Relaxed structures: Si

Hydrostatic pressure was applied to Si. The atoms and the lattice relaxed at each pressure.

Si (P63/mmc), at 2 GPa, relaxed in PBE (VASP):
{"group": "P6_3/mmc", "cell": {"a": 3.822, "c": 6.319}, "sites": [["Si", "4f", "1/3", "2/3", 0.063]]}

Si (P63/mmc), at 4 GPa, relaxed in PBE (VASP):
{"group": "P6_3/mmc", "cell": {"a": 3.797, "c": 6.28}, "sites": [["Si", "4f", "1/3", "2/3", 0.0631]]}

Si (P63/mmc), at 8 GPa, relaxed in PBE (VASP):
{"group": "P6_3/mmc", "cell": {"a": 3.751, "c": 6.21}, "sites": [["Si", "4f", "1/3", "2/3", 0.0632]]}
